Relaxed structures: NaBiS2

In NaBiS2, every Bi atom was replaced by Ga, In, La or Au. Each began in the structure of NaBiS2, and the atoms and the lattice relaxed within its symmetry.

NaLaS2 (I41/amd), relaxed in PBEsol (VASP):
{"group": "I4_1/amd", "origin": 2, "cell": {"a": 5.731, "c": 12.06}, "sites": [["La", "4b", 0, 0.25, 0.375], ["Na", "4a", 0, 0.25, 0.875], ["S", "8e", 0, 0.25, 0.1388]]}

NaAuS2 (Fdd2), held on the lattice of NaBiS2, relaxed in PBEsol (VASP):
{"group": "Fdd2", "cell": {"a": 7.948, "b": 11.623, "c": 7.95}, "sites": [["Au", "8a", 0, 0, 0.7517], ["Na", "8a", 0, 0, 0.2518], ["S", "16b", 0, 0.2971, 0.2518]]}
